Relaxed structures: ScAsS

In ScAsS, every As atom was replaced by P or Bi. Each began in the structure of ScAsS, and the atoms and the lattice relaxed within its symmetry.

ScAsS (P4/nmm), relaxed in vdW-DF3-opt2 (Quantum ESPRESSO):
{"group": "P4/nmm", "origin": 2, "cell": {"a": 3.665, "c": 8.01}, "sites": [["As", "2a", 0.25, 0.75, 0], ["S", "2c", 0.25, 0.25, 0.3763], ["Sc", "2c", 0.25, 0.25, 0.7086]]}

ScAsS (P4/nmm), relaxed in r2SCAN0 (VASP):
{"group": "P4/nmm", "origin": 2, "cell": {"a": 3.657, "c": 8.041}, "sites": [["As", "2a", 0.25, 0.75, 0], ["S", "2c", 0.25, 0.25, 0.3763], ["Sc", "2c", 0.25, 0.25, 0.7082]]}

ScAsS (P4/nmm), relaxed in HSE06 (our DFT code):
{"group": "P4/nmm", "origin": 2, "cell": {"a": 3.665, "c": 8.033}, "sites": [["As", "2a", 0.25, 0.75, 0], ["S", "2c", 0.25, 0.25, 0.3764], ["Sc", "2c", 0.25, 0.25, 0.708]]}

ScAsS (P4/nmm), relaxed in LDA (SIESTA):
{"group": "P4/nmm", "origin": 2, "cell": {"a": 3.635, "c": 7.891}, "sites": [["As", "2a", 0.25, 0.75, 0], ["S", "2c", 0.25, 0.25, 0.3767], ["Sc", "2c", 0.25, 0.25, 0.7077]]}

ScPS (P4/nmm), unstable to distortion according to a learned potential, relaxed in PBEsol (our DFT code):
{"group": "P4/nmm", "origin": 2, "cell": {"a": 3.477, "c": 7.934}, "sites": [["P", "2a", 0.25, 0.75, 0], ["S", "2c", 0.25, 0.25, 0.3762], ["Sc", "2c", 0.25, 0.25, 0.7228]]}

ScPS (P4/nmm), unstable to distortion according to a learned potential, relaxed in vdW-DF3-opt2 (Quantum ESPRESSO):
{"group": "P4/nmm", "origin": 2, "cell": {"a": 3.51, "c": 7.977}, "sites": [["P", "2a", 0.25, 0.75, 0], ["S", "2c", 0.25, 0.25, 0.3758], ["Sc", "2c", 0.25, 0.25, 0.7219]]}

ScPS (P4/nmm), unstable to distortion according to a learned potential, relaxed in r2SCAN0 (VASP):
{"group": "P4/nmm", "origin": 2, "cell": {"a": 3.513, "c": 8.038}, "sites": [["P", "2a", 0.25, 0.75, 0], ["S", "2c", 0.25, 0.25, 0.3748], ["Sc", "2c", 0.25, 0.25, 0.7206]]}

ScPS (P4/nmm), unstable to distortion according to a learned potential, relaxed in HSE06 (our DFT code):
{"group": "P4/nmm", "origin": 2, "cell": {"a": 3.498, "c": 8.031}, "sites": [["P", "2a", 0.25, 0.75, 0], ["S", "2c", 0.25, 0.25, 0.3752], ["Sc", "2c", 0.25, 0.25, 0.7217]]}

ScPS (P4/nmm), unstable to distortion according to a learned potential, relaxed in LDA (SIESTA):
{"group": "P4/nmm", "origin": 2, "cell": {"a": 3.464, "c": 7.863}, "sites": [["P", "2a", 0.25, 0.75, 0], ["S", "2c", 0.25, 0.25, 0.3771], ["Sc", "2c", 0.25, 0.25, 0.7221]]}

ScBiS (P4/nmm), unstable to distortion according to a learned potential, relaxed in vdW-DF3-opt2 (Quantum ESPRESSO):
{"group": "P4/nmm", "origin": 2, "cell": {"a": 4.14, "c": 8.2}, "sites": [["Bi", "2a", 0.25, 0.75, 0], ["S", "2c", 0.25, 0.25, 0.3756], ["Sc", "2c", 0.25, 0.25, 0.6793]]}

ScBiS (P4/nmm), unstable to distortion according to a learned potential, relaxed in HSE06 (our DFT code):
{"group": "P4/nmm", "origin": 2, "cell": {"a": 4.137, "c": 8.201}, "sites": [["Bi", "2a", 0.25, 0.75, 0], ["S", "2c", 0.25, 0.25, 0.378], ["Sc", "2c", 0.25, 0.25, 0.6808]]}

ScBiS (P4/nmm), unstable to distortion according to a learned potential, relaxed in LDA (SIESTA):
{"group": "P4/nmm", "origin": 2, "cell": {"a": 4.102, "c": 8.062}, "sites": [["Bi", "2a", 0.25, 0.75, 0], ["S", "2c", 0.25, 0.25, 0.3745], ["Sc", "2c", 0.25, 0.25, 0.6787]]}

ScPS (P4/nmm), held on the lattice of ScAsS, relaxed in r2SCAN (our DFT code):
{"group": "P4/nmm", "origin": 2, "cell": {"a": 3.667, "c": 8.081}, "sites": [["P", "2a", 0.25, 0.75, 0], ["S", "2c", 0.25, 0.25, 0.375], ["Sc", "2c", 0.25, 0.25, 0.716]]}

ScPS (P4/nmm), held on the lattice of ScAsS, relaxed in PBEsol (our DFT code):
{"group": "P4/nmm", "origin": 2, "cell": {"a": 3.635, "c": 7.962}, "sites": [["P", "2a", 0.25, 0.75, 0], ["S", "2c", 0.25, 0.25, 0.3755], ["Sc", "2c", 0.25, 0.25, 0.7177]]}

ScPS (P4/nmm), held on the lattice of ScAsS, relaxed in vdW-DF3-opt2 (Quantum ESPRESSO):
{"group": "P4/nmm", "origin": 2, "cell": {"a": 3.66, "c": 8.014}, "sites": [["P", "2a", 0.25, 0.75, 0], ["S", "2c", 0.25, 0.25, 0.3754], ["Sc", "2c", 0.25, 0.25, 0.717]]}

ScPS (P4/nmm), held on the lattice of ScAsS, relaxed in HSE06 (our DFT code):
{"group": "P4/nmm", "origin": 2, "cell": {"a": 3.657, "c": 8.037}, "sites": [["P", "2a", 0.25, 0.75, 0], ["S", "2c", 0.25, 0.25, 0.3754], ["Sc", "2c", 0.25, 0.25, 0.7159]]}

ScPS (P4/nmm), held on the lattice of ScAsS, relaxed in LDA (SIESTA):
{"group": "P4/nmm", "origin": 2, "cell": {"a": 3.63, "c": 7.888}, "sites": [["P", "2a", 0.25, 0.75, 0], ["S", "2c", 0.25, 0.25, 0.3761], ["Sc", "2c", 0.25, 0.25, 0.7171]]}
